Relaxed structures: Ti4Ir7Si6

In Ti4Ir7Si6, one Ti atom in 8 was replaced by V, Nb or Ta. All runs used one cell of 34 atoms, in which the atoms and the lattice relaxed.

Ti4Ir7Si6 (Im-3m), relaxed in PBEsol (our DFT code):
{"group": "Im-3m", "cell": {"a": 7.85}, "sites": [["Ir", "2a", 0, 0, 0], ["Ir", "12d", 0, 0.25, 0.5], ["Si", "12e", 0, 0, 0.3138], ["Ti", "8c", 0.25, 0.25, 0.25]]}

V substituting for Ti in Ti4Ir7Si6 (Im-3m), 1 in 8, spin-polarized, relaxed in PBEsol (our DFT code):
{"group": "R-3m", "cell": {"a": 11.087, "c": 13.604}, "sites": [["Ir", "6c", 0, 0, 0.251], ["Ir", "18f", 0, 0.2506, 0], ["Ir", "18g", 0, 0.2502, 0.5], ["Si", "18h", 0.1034, 0.2068, 0.1436], ["Si", "18h", 0.1045, 0.2091, 0.645], ["Ti", "3b", 0, 0, 0.5], ["Ti", "9d", 0, 0.5, 0.5], ["Ti", "9e", 0, 0.5, 0], ["V", "3a", 0, 0, 0]]}

V substituting for Ti in Ti4Ir7Si6 (Im-3m), 1 in 8, spin-polarized, relaxed in r2SCAN (VASP):
{"group": "R-3m", "cell": {"a": 11.155, "c": 13.668}, "sites": [["Ir", "6c", 0, 0, 0.2502], ["Ir", "18f", 0, 0.2512, 0], ["Ir", "18g", 0, 0.2499, 0.5], ["Si", "18h", 0.1043, 0.2087, 0.1432], ["Si", "18h", 0.1049, 0.2099, 0.6446], ["Ti", "3b", 0, 0, 0.5], ["Ti", "9d", 0, 0.5, 0.5], ["Ti", "9e", 0, 0.5, 0], ["V", "3a", 0, 0, 0]]}

Nb substituting for Ti in Ti4Ir7Si6 (Im-3m), 1 in 8, relaxed in PBEsol (our DFT code):
{"group": "R-3m", "cell": {"a": 11.123, "c": 13.588}, "sites": [["Ir", "6c", 0, 0, 0.2515], ["Ir", "18f", 0, 0.2496, 0], ["Ir", "18g", 0, 0.2511, 0.5], ["Nb", "3b", 0, 0, 0.5], ["Si", "18h", 0.1043, 0.2085, 0.1457], ["Si", "18h", 0.105, 0.21, 0.6454], ["Ti", "3a", 0, 0, 0], ["Ti", "9d", 0, 0.5, 0.5], ["Ti", "9e", 0, 0.5, 0]]}

Nb substituting for Ti in Ti4Ir7Si6 (Im-3m), 1 in 8, relaxed in r2SCAN (VASP):
{"group": "R-3m", "cell": {"a": 11.182, "c": 13.664}, "sites": [["Ir", "6c", 0, 0, 0.2513], ["Ir", "18f", 0, 0.2496, 0], ["Ir", "18g", 0, 0.2512, 0.5], ["Nb", "3b", 0, 0, 0.5], ["Si", "18h", 0.1048, 0.2096, 0.1451], ["Si", "18h", 0.1054, 0.2108, 0.6447], ["Ti", "3a", 0, 0, 0], ["Ti", "9d", 0, 0.5, 0.5], ["Ti", "9e", 0, 0.5, 0]]}

Ta substituting for Ti in Ti4Ir7Si6 (Im-3m), 1 in 8, relaxed in PBEsol (our DFT code):
{"group": "R-3m", "cell": {"a": 11.123, "c": 13.585}, "sites": [["Ir", "6c", 0, 0, 0.2517], ["Ir", "18f", 0, 0.2498, 0], ["Ir", "18g", 0, 0.2501, 0.5], ["Si", "18h", 0.1044, 0.2088, 0.1457], ["Si", "18h", 0.1052, 0.2104, 0.6461], ["Ta", "3b", 0, 0, 0.5], ["Ti", "3a", 0, 0, 0], ["Ti", "9d", 0, 0.5, 0.5], ["Ti", "9e", 0, 0.5, 0]]}

Ta substituting for Ti in Ti4Ir7Si6 (Im-3m), 1 in 8, relaxed in r2SCAN (VASP):
{"group": "R-3m", "cell": {"a": 11.182, "c": 13.658}, "sites": [["Ir", "6c", 0, 0, 0.2517], ["Ir", "18f", 0, 0.2499, 0], ["Ir", "18g", 0, 0.25, 0.5], ["Si", "18h", 0.105, 0.21, 0.1452], ["Si", "18h", 0.1056, 0.2112, 0.6455], ["Ta", "3b", 0, 0, 0.5], ["Ti", "3a", 0, 0, 0], ["Ti", "9d", 0, 0.5, 0.5], ["Ti", "9e", 0, 0.5, 0]]}
